Trigonal NaAg4Sb2 from first principles

The starting structure is that of NaCu4Sb2 (R-3m), with Cu replaced by Ag.

We optimised the atoms and lattice with plane-wave PBEsol in VASP, keeping the symmetry. For comparison we relaxed it with the machine-learned potential PET-OMat-S.

Computing times, on virtual CPUs of a shared server
Method | k-points | One run
PBEsol (VASP) | 9×9×9 | 3.4 min on 1 CPU
SCAN (VASP) | 9×9×9 | 4.9 min on 4 CPUs
PET-OMat-S | n/a | under 1 s on 1 CPU
One run is the wall time to compute the 7-atom cell from scratch, at fixed geometry with those k-points, plus any analysis of its bands, orbitals and charges, which differs between methods.

A machine-learned potential finds that this structure, once disturbed, distorts and gains at least 10 meV per atom. The density of states is a broadened average over interpolated bands, and can be 20% or more from the value at the Fermi level itself. The k-mesh alone can make changes of about 3% in the density of states, so its trend here is hardly resolved.

The crystal is trigonal (R-3m). Its primitive cell in extended XYZ format, in Å:
7
Lattice="-4.0154 -2.3183 0 4.0154 -2.3183 0 1.3385 2.3183 8.2279" pbc="T T T"
Na 0 0 0
Ag 1.338 -2.318 4.737
Ag 0 0 3.491
Ag 2.677 0 5.623
Ag -1.338 -2.318 2.605
Sb 1.338 -2.318 1.901
Sb 0 0 6.327

Property | Method and value
Formation energy (eV/atom) | PBEsol gives −0.085, PET-OMat-S gives −0.091
Volume per atom (Å³) | PBEsol gives 21.88, PET-OMat-S gives 23.49
Bulk modulus (GPa) | PET-OMat-S gives 35
Density of states at E_F (states/eV per atom) | PBEsol gives 0.28

It has no band gap in PBEsol.

At 0 K, PET-OMat-S finds it unstable, with imaginary vibration in a supercell of 56 atoms (down to 25i cm⁻¹).